Relaxed structures: In2Si2O7

A uniaxial stress strained In2Si2O7 along [010]. Positive strain is tensile. The atoms and the rest of the lattice relaxed, so that the only stress is the imposed one.

In2Si2O7 (C2/m), relaxed in optB86b-vdW (VASP):
{"group": "C2/m", "cell": {"a": 6.688, "b": 8.678, "c": 4.736, "beta": 102.68}, "sites": [["In", "4g", 0, 0.307, 0], ["O", "2c", 0, 0, 0.5], ["O", "4i", 0.1091, 0.5, 0.2818], ["O", "8j", 0.236, 0.1568, 0.2201], ["Si", "4i", 0.221, 0, 0.411]]}

In2Si2O7 (C2/m), -0.8% uniaxial strain along [010], relaxed in r2SCAN (our DFT code):
{"group": "C2/m", "cell": {"a": 6.659, "b": 8.565, "c": 4.726, "beta": 102.66}, "sites": [["In", "4g", 0, 0.307, 0], ["O", "2c", 0, 0, 0.5], ["O", "4i", 0.1108, 0.5, 0.2825], ["O", "8j", 0.2358, 0.1565, 0.22], ["Si", "4i", 0.2206, 0, 0.4118]]}

In2Si2O7 (C2/m), -0.8% uniaxial strain along [010], relaxed in PBEsol (our DFT code):
{"group": "C2/m", "cell": {"a": 6.642, "b": 8.58, "c": 4.74, "beta": 102.51}, "sites": [["In", "4g", 0, 0.3068, 0], ["O", "2c", 0, 0, 0.5], ["O", "4i", 0.1083, 0.5, 0.2822], ["O", "8j", 0.2366, 0.1575, 0.22], ["Si", "4i", 0.2221, 0, 0.4115]]}

In2Si2O7 (C2/m), -0.8% uniaxial strain along [010], relaxed in optB86b-vdW (VASP):
{"group": "C2/m", "cell": {"a": 6.697, "b": 8.608, "c": 4.75, "beta": 102.51}, "sites": [["In", "4g", 0, 0.3061, 0], ["O", "2c", 0, 0, 0.5], ["O", "4i", 0.1096, 0.5, 0.2814], ["O", "8j", 0.2369, 0.1575, 0.2215], ["Si", "4i", 0.2215, 0, 0.4127]]}

In2Si2O7 (C2/m), -1.6% uniaxial strain along [010], relaxed in r2SCAN (our DFT code):
{"group": "C2/m", "cell": {"a": 6.667, "b": 8.496, "c": 4.74, "beta": 102.49}, "sites": [["In", "4g", 0, 0.3062, 0], ["O", "2c", 0, 0, 0.5], ["O", "4i", 0.1112, 0.5, 0.2821], ["O", "8j", 0.2366, 0.1573, 0.2214], ["Si", "4i", 0.221, 0, 0.4135]]}

In2Si2O7 (C2/m), -1.6% uniaxial strain along [010], relaxed in PBEsol (our DFT code):
{"group": "C2/m", "cell": {"a": 6.652, "b": 8.511, "c": 4.754, "beta": 102.36}, "sites": [["In", "4g", 0, 0.306, 0], ["O", "2c", 0, 0, 0.5], ["O", "4i", 0.1088, 0.5, 0.2818], ["O", "8j", 0.2374, 0.1583, 0.2214], ["Si", "4i", 0.2225, 0, 0.4132]]}

In2Si2O7 (C2/m), -1.6% uniaxial strain along [010], relaxed in optB86b-vdW (VASP):
{"group": "C2/m", "cell": {"a": 6.706, "b": 8.539, "c": 4.765, "beta": 102.34}, "sites": [["In", "4g", 0, 0.3053, 0], ["O", "2c", 0, 0, 0.5], ["O", "4i", 0.11, 0.5, 0.281], ["O", "8j", 0.2378, 0.1583, 0.2229], ["Si", "4i", 0.2219, 0, 0.4145]]}

In2Si2O7 (C2/m), -2.4% uniaxial strain along [010], relaxed in r2SCAN (our DFT code):
{"group": "C2/m", "cell": {"a": 6.676, "b": 8.427, "c": 4.754, "beta": 102.32}, "sites": [["In", "4g", 0, 0.3053, 0], ["O", "2c", 0, 0, 0.5], ["O", "4i", 0.1116, 0.5, 0.2817], ["O", "8j", 0.2376, 0.158, 0.2228], ["Si", "4i", 0.2215, 0, 0.4152]]}

In2Si2O7 (C2/m), -2.4% uniaxial strain along [010], relaxed in PBEsol (our DFT code):
{"group": "C2/m", "cell": {"a": 6.662, "b": 8.441, "c": 4.767, "beta": 102.19}, "sites": [["In", "4g", 0, 0.3052, 0], ["O", "2c", 0, 0, 0.5], ["O", "4i", 0.1092, 0.5, 0.2814], ["O", "8j", 0.2383, 0.1591, 0.2228], ["Si", "4i", 0.223, 0, 0.4149]]}

In2Si2O7 (C2/m), -2.4% uniaxial strain along [010], relaxed in optB86b-vdW (VASP):
{"group": "C2/m", "cell": {"a": 6.714, "b": 8.469, "c": 4.779, "beta": 102.16}, "sites": [["In", "4g", 0, 0.3044, 0], ["O", "2c", 0, 0, 0.5], ["O", "4i", 0.1104, 0.5, 0.2806], ["O", "8j", 0.2387, 0.1591, 0.2243], ["Si", "4i", 0.2224, 0, 0.4162]]}

In2Si2O7 (C2/m), -2.4% uniaxial strain along [010], other dimensions held, relaxed in r2SCAN (our DFT code):
{"group": "C2/m", "cell": {"a": 6.65, "b": 8.427, "c": 4.711, "beta": 102.82}, "sites": [["In", "4g", 0, 0.3052, 0], ["O", "2c", 0, 0, 0.5], ["O", "4i", 0.1103, 0.5, 0.2806], ["O", "8j", 0.2378, 0.1581, 0.2227], ["Si", "4i", 0.2213, 0, 0.4141]]}

In2Si2O7 (C2/m), -2.4% uniaxial strain along [010], other dimensions held, relaxed in PBEsol (our DFT code):
{"group": "C2/m", "cell": {"a": 6.632, "b": 8.441, "c": 4.725, "beta": 102.67}, "sites": [["In", "4g", 0, 0.305, 0], ["O", "2c", 0, 0, 0.5], ["O", "4i", 0.1078, 0.5, 0.2803], ["O", "8j", 0.2387, 0.1592, 0.2229], ["Si", "4i", 0.2229, 0, 0.4139]]}

In2Si2O7 (C2/m), -2.4% uniaxial strain along [010], other dimensions held, relaxed in optB86b-vdW (VASP):
{"group": "C2/m", "cell": {"a": 6.688, "b": 8.469, "c": 4.736, "beta": 102.68}, "sites": [["In", "4g", 0, 0.3043, 0], ["O", "2c", 0, 0, 0.5], ["O", "4i", 0.109, 0.5, 0.2795], ["O", "8j", 0.239, 0.1592, 0.2242], ["Si", "4i", 0.2222, 0, 0.4151]]}
